Relaxed structures: YRuPd

Superlattices of YRuPd and GdRuPd were built with (001) interfaces. Each has n planes of Y and then n of Gd, and n was varied. Indices refer to the conventional cell of the ordered crystal (Imma). On the tetragonal axes of the simpler crystal in which Ru and Pd aren't told apart, (001) is of the type {001}. Each stands free: its atoms and lattice relaxed, so the two kinds of layer share one in-plane lattice. The two pure crystals are given unstrained, in the same structure.

YRuPd (Imma), relaxed in PBEsol (VASP):
{"group": "Imma", "cell": {"a": 5.023, "b": 5.343, "c": 7.891}, "sites": [["Pd", "4a", 0, 0, 0], ["Ru", "4c", 0.25, 0.25, 0.25], ["Y", "4e", 0, 0.25, 0.6198]]}
